Hexagonal LaPd2Si3 from first principles

LaPd2Si3 was built from LaPd2Ga3 (P6/mmm) by replacing Ga by Si.

The geometry is from PBEsol (our DFT code, 420 eV cutoff) under symmetry constraints. Values from the machine-learned potential PET-OMat-S, r2SCAN (our DFT code) and PBE (GPAW) follow a separate relaxation.

Computing times, on virtual CPUs of a shared Intel Xeon (Granite Rapids) server
Method | k-points | One run
PBEsol (our DFT code) | 8×8×8 | 34 s on 1 CPU
PBE (GPAW) | 8×8×8 | not given
r2SCAN (our DFT code) | 8×8×8 | 31 s on 1 CPU
PET-OMat-S | n/a | under 1 s on 1 CPU
One run is the wall time to compute the 6-atom cell from scratch, at fixed geometry with those k-points, plus any analysis of its bands, orbitals and charges, which differs between methods.

The density of states is a broadened average over interpolated bands, and can be 20% or more from the value at the Fermi level itself.

{"space_group": "P6/mmm (No. 191)", "abc_angstrom": [5.341, 5.341, 4.105], "angles": [90, 90, 120], "sites": [["Si", "3g", 0, 0.5, 0.5], ["Pd", "2c", 0.3333, 0.6667, 0], ["La", "1a", 0, 0, 0]]}

Formation energy (eV/atom): PBEsol gives −0.715, PET-OMat-S gives −0.641, r2SCAN gives −0.640, PBE gives −0.625
Volume per atom (Å³): PBEsol gives 16.90, PET-OMat-S gives 17.53, r2SCAN gives 17.24, PBE gives 17.60
Bulk modulus (GPa): PBEsol gives 133, PET-OMat-S gives 108
Density of states at E_F (states/eV per atom): PBEsol gives 0.44, r2SCAN gives 0.40, PBE gives 0.43
Shear modulus (GPa): PBEsol gives 38, PET-OMat-S gives 36
Debye temperature from elasticity (K): PBEsol gives 301, PET-OMat-S gives 295
Highest phonon at Γ (cm⁻¹): PBEsol gives 357, PET-OMat-S gives 326, r2SCAN gives 332

It has no band gap in PBEsol. With 10×10×11 k-points in place of 8×8×8, PBEsol gives a density of states at E_F of 0.40 states/eV per atom.

At 0 K, PBEsol finds no imaginary vibration at the zone centre.